ScCu2NiB (P4/mmm)

ScCu2NiB was modelled from ScIr2NiB (P4/mmm) by replacing Ir by Cu.

Method
Our DFT code relaxed the cell in r2SCAN, with our DFT code's soft PAW datasets, plane waves to 500 eV, Gaussian smearing of 0.1 eV. A copy was also relaxed with the hybrid HSE06 (our DFT code), PBEsol (our DFT code) and the machine-learned potential SevenNet-0.

Computing times, on virtual CPUs of a shared AMD EPYC server
Method | k-points | One run
r2SCAN (our DFT code) | 9×9×9 | 34 s on 1 CPU
r2SCAN (GPAW) | 9×9×9 | not given
PBEsol (our DFT code) | 9×9×9 | 30 s on 1 CPU
r2SCAN (our DFT code, second run) | 9×9×9 | 26 s on 1 CPU
HSEsol (our DFT code) | 7×7×7 | 53 s on 2 CPUs
HSE06 (our DFT code) | 7×7×7 | 53 s on 2 CPUs
SevenNet-0 | n/a | under 1 s on 1 CPU
One run is the wall time to compute the 5-atom cell from scratch, at fixed geometry with those k-points, plus any analysis of its bands, orbitals and charges, which differs between methods.

A machine-learned potential finds that this structure, once disturbed, distorts and gains at least 118 meV per atom. The properties listed below are for a state with no moment on Ni. HSE06 tends to make a metal's bands too wide and its moments too large, so a GGA is often nearer to measurement. The density of states is a broadened average over interpolated bands, and can be 20% or more from the value at the Fermi level itself.

Structure
Tetragonal, P4/mmm (No. 123), with a = 3.959 Å, c = 3.964 Å
B 1d (1/2, 1/2, 1/2)
Sc 1a (0, 0, 0)
Ni 1c (1/2, 1/2, 0)
Cu 2e (0, 1/2, 1/2)

Properties
Property | r2SCAN | HSE06 | PBEsol | SevenNet-0
Formation energy (eV/atom) | −0.177 | −0.160 | −0.189 | −0.248
Volume per atom (Å³) | 12.43 | 12.60 | 12.26 | 12.84
Bulk modulus (GPa) | n/a | n/a | 155 | 166
Density of states at E_F (states/eV per atom) | 0.49 | 0.33 | 0.52 | n/a
Shear modulus (GPa) | n/a | n/a | 47 | 44
Debye temperature from elasticity (K) | n/a | n/a | 391 | 381
Highest phonon at Γ (cm⁻¹) | n/a | 626 | 649 | 570

It has no band gap in r2SCAN, and the states at the Fermi level are mainly Sc d and Ni d. It has none in HSEsol or HSE06 either.

Stability
At 0 K, PBEsol finds it unstable, with imaginary vibration at the zone centre (down to 125i cm⁻¹).